SnGe3C8 (P3m1)

SnGe3C8 was modelled from SnGe3Si8 (P3m1; itself made from Si by substitution) by replacing Si by C.

Method
Our DFT code relaxed the cell in r2SCAN, with our DFT code's soft PAW datasets, plane waves to 500 eV, Gaussian smearing of 0.1 eV. A copy was also relaxed with PBEsol (our DFT code) and the machine-learned potential PET-MAD-S 1.6.

Computing times, on virtual CPUs of a shared AMD EPYC server
Method | k-points | One run
r2SCAN (our DFT code) | 12×12×2 | 68 s on 1 CPU
PBEsol (our DFT code) | 12×12×2 | 33 s on 1 CPU
HSE06 (VASP) | 12×12×2 | not given
PET-MAD-S 1.6 | n/a | under 1 s on 1 CPU
One run is the wall time to compute the 12-atom cell from scratch, at fixed geometry with those k-points, plus any analysis of its bands, orbitals and charges, which differs between methods. HSE06 (VASP) takes its exact exchange from every second k-point along each axis.

A machine-learned potential finds that this structure, once disturbed, distorts and gains at least 294 meV per atom. The formation energy's elemental references include diamond-cubic C. The density of states is a broadened average over interpolated bands, and can be 20% or more from the value at the Fermi level itself.

Structure
The crystal is trigonal, P3m1 (No. 156), with a = 3.114 Å, c = 15.195 Å. Its sites are C 1c (2/3, 1/3, 0.0920), 1b (1/3, 2/3, 0.3025), 1a (0, 0, 0.2691), 1c (2/3, 1/3, 0.4339), 1b (1/3, 2/3, 0.4007), 1a (0, 0, 0.6092), 1b (1/3, 2/3, 0.7840), 1c (2/3, 1/3, 0.9911); Ge 1a (0, 0, 0.1400), 1c (2/3, 1/3, 0.5631), 1a (0, 0, 0.7380); Sn 1b (1/3, 2/3, 0.9264).

Properties
Formation energy (eV/atom): r2SCAN gives 0.978, PBEsol gives 0.993, PET-MAD-S 1.6 gives 0.986
Volume per atom (Å³): r2SCAN gives 10.64, PBEsol gives 10.53, PET-MAD-S 1.6 gives 10.52
Bulk modulus (GPa): PBEsol gives 192, PET-MAD-S 1.6 gives 194
Density of states within 0.4 eV of E_F (states/eV per atom): r2SCAN gives 0.05, PBEsol gives 0.09

It has no band gap in r2SCAN, and the states at the Fermi level are mainly C p and C s. It has none in HSE06 either.

Stability
At 0 K, r2SCAN finds no imaginary vibration at the zone centre. In r2SCAN it is unstable against its elements.